Relaxed structures: CuInO2

In CuInO2, every Cu atom was replaced by Li, Na or Ag. Each began in the structure of CuInO2, and the atoms and the lattice relaxed within its symmetry.

NaInO2 (P4mm), unstable to distortion according to a learned potential, relaxed in PBE (VASP) (doubtful):
{"group": "P4mm", "cell": {"a": 4.163, "c": 3.456}, "sites": [["In", "1b", 0.5, 0.5, 0.8554], ["Na", "1a", 0, 0, 0.3227], ["O", "2c", 0, 0.5, 0.9109]]}

AgInO2 (P4/mmm), unstable to distortion according to a learned potential, relaxed in PBE (VASP) (doubtful):
{"group": "P4/mmm", "cell": {"a": 4.43, "c": 4.924}, "sites": [["Ag", "1a", 0, 0, 0], ["In", "1c", 0.5, 0.5, 0], ["O", "2f", 0, 0.5, 0]]}

NaInO2 (P4mm), held on the lattice of CuInO2, relaxed in PBE (VASP) (doubtful):
{"group": "P4mm", "cell": {"a": 3.999, "c": 3.288}, "sites": [["In", "1b", 0.5, 0.5, 0.7904], ["Na", "1a", 0, 0, 0.3361], ["O", "2c", 0, 0.5, 0.9367]]}
